Relaxed structures: TiSi

Films of TiSi with (010) faces were cut to different thicknesses. Each has the bulk's composition, and bare surfaces. The in-plane lattice was held at the bulk's, and all atoms relaxed.

The (010) surface of TiSi (Pnma), 10.9 Å film, relaxed in PBEsol:
24
Lattice="4.964 0 0 0 6.4543 0 0 0 22.0524" pbc="T T F"
Si 0.568 2.987 6.404
Si 1.914 6.214 6.404
Ti 3.064 2.118 6.661
Ti 4.382 5.346 6.661
Si 3.185 0.287 8.333
Ti 0.618 1.143 8.266
Si 4.261 3.514 8.333
Ti 1.864 4.371 8.266
Ti 3.124 2.09 10.127
Si 0.731 2.943 10.119
Ti 4.322 5.317 10.127
Si 1.751 6.17 10.119
Si 3.213 0.284 11.933
Ti 0.642 1.137 11.925
Si 4.233 3.511 11.933
Ti 1.84 4.364 11.925
Si 0.703 2.941 13.719
Si 1.779 6.168 13.719
Ti 3.1 2.084 13.787
Ti 4.346 5.311 13.787
Ti 0.582 1.109 15.391
Ti 1.9 4.336 15.391
Si 3.05 0.24 15.648
Si 4.396 3.468 15.648
